Relaxed structures: GaN

In GaN, a fraction x of the N atoms was replaced by Sb. Every composition used one cell of 12 atoms with 6 of these sites, and the atoms and the lattice relaxed.

Ga3SbN2 (Cmc21), relaxed in r2SCAN (our DFT code):
{"group": "Cmc2_1", "cell": {"a": 10.746, "b": 6.09, "c": 5.732}, "sites": [["Ga", "4a", 0, 0.2432, 0.9339], ["Ga", "8b", 0.2012, 0.1438, 0.531], ["N", "8b", 0.1796, 0.1481, 0.8795], ["Sb", "4a", 0, 0.3278, 0.3756]]}

Ga3SbN2 (Cmc21), relaxed in PBEsol (our DFT code):
{"group": "Cmc2_1", "cell": {"a": 10.717, "b": 6.076, "c": 5.712}, "sites": [["Ga", "4a", 0, 0.2386, 0.5679], ["Ga", "8b", 0.202, 0.144, 0.9682], ["N", "8b", 0.18, 0.1469, 0.6205], ["Sb", "4a", 0, 0.33, 0.1243]]}

Ga3SbN2 (Cmc21), relaxed in LDA (SIESTA):
{"group": "Cmc2_1", "cell": {"a": 10.658, "b": 6.05, "c": 5.693}, "sites": [["Ga", "4a", 0, 0.2416, 0.9331], ["Ga", "8b", 0.202, 0.1433, 0.5315], ["N", "8b", 0.1798, 0.1477, 0.8793], ["Sb", "4a", 0, 0.3283, 0.3758]]}

Ga3Sb2N (Cmc21), relaxed in r2SCAN (our DFT code):
{"group": "Cmc2_1", "cell": {"a": 11.875, "b": 6.745, "c": 6.389}, "sites": [["Ga", "4a", 0, 0.1156, 0.5618], ["Ga", "8b", 0.1342, 0.2839, 0.9681], ["N", "4a", 0, 0.1317, 0.8814], ["Sb", "8b", 0.1582, 0.334, 0.3755]]}

Ga3Sb2N (Cmc21), relaxed in PBEsol (our DFT code):
{"group": "Cmc2_1", "cell": {"a": 11.831, "b": 6.728, "c": 6.354}, "sites": [["Ga", "4a", 0, 0.116, 0.563], ["Ga", "8b", 0.1344, 0.2818, 0.9671], ["N", "4a", 0, 0.1294, 0.8814], ["Sb", "8b", 0.1577, 0.3358, 0.3759]]}

Ga6Sb5N (P31m), relaxed in r2SCAN (our DFT code):
{"group": "P31m", "cell": {"a": 7.151, "c": 6.768}, "sites": [["Ga", "1a", 0, 0, 0.5869], ["Ga", "2b", "1/3", "2/3", 0.4847], ["Ga", "3c", 0, 0.7338, 0.9822], ["N", "1a", 0, 0, 0.8818], ["Sb", "2b", "1/3", "2/3", 0.8742], ["Sb", "3c", 0, 0.6911, 0.3759]]}

Ga6Sb5N (P31m), relaxed in PBEsol (our DFT code):
{"group": "P31m", "cell": {"a": 7.123, "c": 6.742}, "sites": [["Ga", "1a", 0, 0, 0.5887], ["Ga", "2b", "1/3", "2/3", 0.4845], ["Ga", "3c", 0, 0.7336, 0.9814], ["N", "1a", 0, 0, 0.8825], ["Sb", "2b", "1/3", "2/3", 0.8753], ["Sb", "3c", 0, 0.6925, 0.3753]]}

GaSb (P63mc), relaxed in LDA (SIESTA):
{"group": "P6_3mc", "cell": {"a": 4.284, "c": 7.055}, "sites": [["Ga", "2b", "1/3", "2/3", 0.4987], ["Sb", "2b", "1/3", "2/3", 0.1245]]}
